Relaxed structures: Be2Zn3SSe4

One point defect at a time was put into Be2Zn3SSe4: Be vacancy (next to 2 S and 2 Se); S interstitial. The perfect cell has 30 atoms. Its lattice was held, and the atoms relaxed.

Be2Zn3SSe4 (Cm), relaxed in r2SCAN:
{"group": "Cm", "cell": {"a": 12.696, "b": 3.81, "c": 9.356, "beta": 119.35}, "sites": [["Be", "2a", 0.1058, 0.5, 0.4221], ["Be", "2a", 0.1922, 0, 0.7806], ["S", "2a", 0.1098, 0.5, 0.6517], ["Se", "2a", 0.0152, 0, 0.2814], ["Se", "2a", 0.1935, 0, 0.0206], ["Se", "2a", 0.2908, 0.5, 0.4451], ["Se", "2a", 0.3864, 0, 0.8463], ["Zn", "2a", 0.2993, 0.5, 0.191], ["Zn", "2a", 0.4093, 0, 0.6015], ["Zn", "2a", 0.4977, 0.5, 0.0098]]}

Be2Zn3SSe4 (Cm), relaxed in PBEsol:
{"group": "Cm", "cell": {"a": 12.611, "b": 3.786, "c": 9.297, "beta": 119.33}, "sites": [["Be", "2a", 0.1058, 0.5, 0.4223], ["Be", "2a", 0.1914, 0, 0.7793], ["S", "2a", 0.1102, 0.5, 0.6521], ["Se", "2a", 0.0158, 0, 0.2824], ["Se", "2a", 0.1933, 0, 0.0198], ["Se", "2a", 0.2906, 0.5, 0.4449], ["Se", "2a", 0.386, 0, 0.8462], ["Zn", "2a", 0.2994, 0.5, 0.1906], ["Zn", "2a", 0.4097, 0, 0.6018], ["Zn", "2a", 0.4978, 0.5, 0.0104]]}

A neutral Be vacancy (next to 2 S and 2 Se) in Be2Zn3SSe4 (Cm), 30-atom cell, spin-polarized, relaxed in r2SCAN:
29
Lattice="-6.348 -5.7153 -0.0118 -6.348 5.7153 -0.0118 4.6015 0 -8.1461" pbc="T T T"
Zn -1.804 1.942 -8.119
Zn -1.804 5.679 -8.119
Zn -1.751 -1.905 -8.008
Se 0.666 -1.905 -8.022
Se -5.716 -0.005 -7.985
Se 0.632 1.91 -7.973
Zn -5.178 -1.905 -6.575
Zn 1.149 -0.057 -6.589
Zn -5.199 1.962 -6.601
Se -9.192 -0.022 -5.925
Se -2.844 1.927 -5.914
Se -2.857 -1.905 -5.823
Be -2.38 -3.862 -4.69
Be -2.38 0.052 -4.69
Be -2.348 3.81 -4.736
Se -6.439 -1.905 -4.496
Se -0.128 0.006 -4.518
Se -6.476 1.899 -4.529
Zn -5.608 -3.828 -3.213
Zn -5.608 0.017 -3.213
Zn -5.704 3.81 -3.227
S -3.355 -4.016 -2.884
S -3.355 0.206 -2.884
S -3.366 3.81 -2.865
Be -9.263 -0.047 -1.864
Be -2.915 1.952 -1.852
Se -7.149 3.81 -1.274
Se -7.068 -3.788 -1.246
Se -7.068 -0.022 -1.246

A neutral Be vacancy (next to 2 S and 2 Se) in Be2Zn3SSe4 (Cm), 30-atom cell, spin-polarized, relaxed in PBEsol:
29
Lattice="-6.3056 -5.6789 -0.0123 -6.3056 5.6789 -0.0123 4.57 0 -8.0966" pbc="T T T"
Zn -1.8 1.954 -8.078
Zn -1.8 5.617 -8.078
Zn -1.729 -1.893 -7.956
Se 0.69 -1.893 -8.021
Se -5.679 -0.005 -7.941
Se 0.627 1.898 -7.929
Zn 1.141 -0.067 -6.558
Zn -5.165 1.96 -6.57
Zn -5.141 -1.893 -6.536
Se -9.128 -0.021 -5.884
Se -2.822 1.914 -5.871
Se -2.829 -1.893 -5.781
Be -2.366 -3.838 -4.662
Be -2.366 0.052 -4.662
Be -2.336 3.786 -4.703
Se -6.397 -1.893 -4.465
Se -0.127 0.002 -4.492
Se -6.433 1.891 -4.504
Zn -5.563 -3.808 -3.193
Zn -5.563 0.022 -3.193
Zn -5.672 3.786 -3.189
S -3.319 -3.974 -2.848
S -3.319 0.188 -2.848
S -3.348 3.786 -2.842
Be -9.201 -0.051 -1.852
Be -2.895 1.944 -1.84
Se -7.177 3.786 -1.285
Se -7.02 -3.765 -1.236
Se -7.02 -0.021 -1.236

A neutral S interstitial in Be2Zn3SSe4 (Cm), 30-atom cell, relaxed in r2SCAN:
31
Lattice="-6.348 -5.7153 -0.0118 -6.348 5.7153 -0.0118 4.6015 0 -8.1461" pbc="T T T"
Se -5.574 -0.063 -8.083
Zn -1.813 1.812 -8.09
Zn -1.704 -1.964 -7.91
Se 0.591 1.907 -7.928
Se 0.707 -1.756 -7.723
Zn -5.037 1.864 -6.705
Zn -5.093 -1.918 -6.599
Zn 1.257 0.156 -6.399
Se -9.059 -0.154 -6.06
Se -2.76 1.783 -5.876
Se -2.798 -1.999 -5.734
Be -2.086 -4.01 -4.932
Be -2.309 3.707 -4.79
Se -6.462 -1.858 -4.591
Be -2.25 -0.061 -4.649
Se -6.272 1.856 -4.62
Se -0.035 0.052 -4.366
Zn -5.591 -0.025 -3.255
S -9.46 1.041 -3.316
Zn -5.599 3.761 -3.287
Zn -6.006 -3.639 -3.102
S -3.283 3.584 -2.877
S -3.291 0.075 -2.796
S -3.941 -3.228 -2.142
Be -9.029 -0.386 -1.867
Be -2.907 1.848 -1.713
Be -2.872 -1.596 -1.587
Se -7.065 3.683 -1.333
Se -6.927 -0.161 -1.235
Se -7.168 -3.857 -1.034
Zn -6.247 5.553 -0.079

A neutral S interstitial in Be2Zn3SSe4 (Cm), 30-atom cell, relaxed in PBEsol:
31
Lattice="-6.3056 -5.6789 -0.0123 -6.3056 5.6789 -0.0123 4.57 0 -8.0966" pbc="T T T"
Se -5.525 -0.065 -8.044
Zn -1.813 1.802 -8.04
Zn -1.698 -1.944 -7.864
Se 0.581 1.89 -7.891
Se 0.703 -1.739 -7.686
Zn -5.003 1.854 -6.67
Zn -5.055 -1.91 -6.57
Zn 1.249 0.166 -6.353
Se -8.994 -0.155 -6.016
Se -2.74 1.773 -5.833
Se -2.778 -1.982 -5.697
Be -2.076 -3.974 -4.9
Be -2.294 3.683 -4.753
Se -6.411 -1.847 -4.567
Be -2.233 -0.061 -4.627
Se -6.232 1.849 -4.595
Se -0.036 0.065 -4.331
S -9.449 1.015 -3.334
Zn -5.554 3.744 -3.273
Zn -5.549 -0.022 -3.24
Zn -5.945 -3.6 -3.06
S -3.26 3.552 -2.862
S -3.268 0.071 -2.791
S -3.901 -3.244 -2.045
Be -8.975 -0.384 -1.879
Be -2.892 1.828 -1.709
Be -2.849 -1.58 -1.591
Se -7.015 3.661 -1.33
Se -6.89 -0.155 -1.24
Se -7.129 -3.835 -1.015
Zn -6.194 5.513 -0.077
